Relaxed structures: In2BPAs2

In In2BPAs2, one B atom in 5 was replaced by Fe, Zn or Ge. All runs used one cell of 30 atoms, in which the atoms and the lattice relaxed.

In2BPAs2 (I-4m2), relaxed in PBE (GPAW):
{"group": "I-4m2", "cell": {"a": 3.917, "c": 17.723}, "sites": [["As", "4e", 0, 0, 0.3122], ["B", "2c", 0, 0.5, 0.25], ["In", "4f", 0, 0.5, 0.5898], ["P", "2a", 0, 0, 0]]}

Fe substituting for B in In2BPAs2 (I-4m2), 1 in 5, spin-polarized, relaxed in PBE (GPAW):
{"group": "I-4", "cell": {"a": 8.875, "c": 17.542}, "sites": [["As", "4e", 0, 0, 0.3123], ["As", "8g", 0.1065, 0.3062, 0.1875], ["As", "8g", 0.1133, 0.2742, 0.8108], ["B", "8g", 0.0852, 0.7947, 0.2489], ["Fe", "2d", 0, 0.5, 0.75], ["In", "4f", 0, 0.5, 0.0878], ["In", "8g", 0.0986, 0.8013, 0.9088], ["In", "8g", 0.1057, 0.8016, 0.5897], ["P", "2a", 0, 0, 0], ["P", "8g", 0.0977, 0.302, 0.5031]]}

Zn substituting for B in In2BPAs2 (I-4m2), 1 in 5, relaxed in PBE (GPAW):
{"group": "I-4", "cell": {"a": 8.864, "c": 17.721}, "sites": [["As", "4e", 0, 0, 0.3119], ["As", "8g", 0.1093, 0.3069, 0.1882], ["As", "8g", 0.1157, 0.2673, 0.8151], ["B", "8g", 0.0836, 0.7958, 0.2483], ["In", "4f", 0, 0.5, 0.088], ["In", "8g", 0.0997, 0.803, 0.91], ["In", "8g", 0.1105, 0.8041, 0.5891], ["P", "2a", 0, 0, 0], ["P", "8g", 0.0941, 0.3027, 0.5046], ["Zn", "2d", 0, 0.5, 0.75]]}

Ge substituting for B in In2BPAs2 (I-4m2), 1 in 5, spin-polarized, relaxed in PBE (GPAW):
{"group": "I-4", "cell": {"a": 8.944, "c": 17.616}, "sites": [["As", "4e", 0, 0, 0.3115], ["As", "8g", 0.11, 0.3072, 0.1883], ["As", "8g", 0.1176, 0.2612, 0.8198], ["B", "8g", 0.082, 0.7957, 0.2488], ["Ge", "2d", 0, 0.5, 0.75], ["In", "4f", 0, 0.5, 0.0896], ["In", "8g", 0.1053, 0.8036, 0.9111], ["In", "8g", 0.1062, 0.807, 0.5886], ["P", "2a", 0, 0, 0], ["P", "8g", 0.0938, 0.303, 0.5032]]}
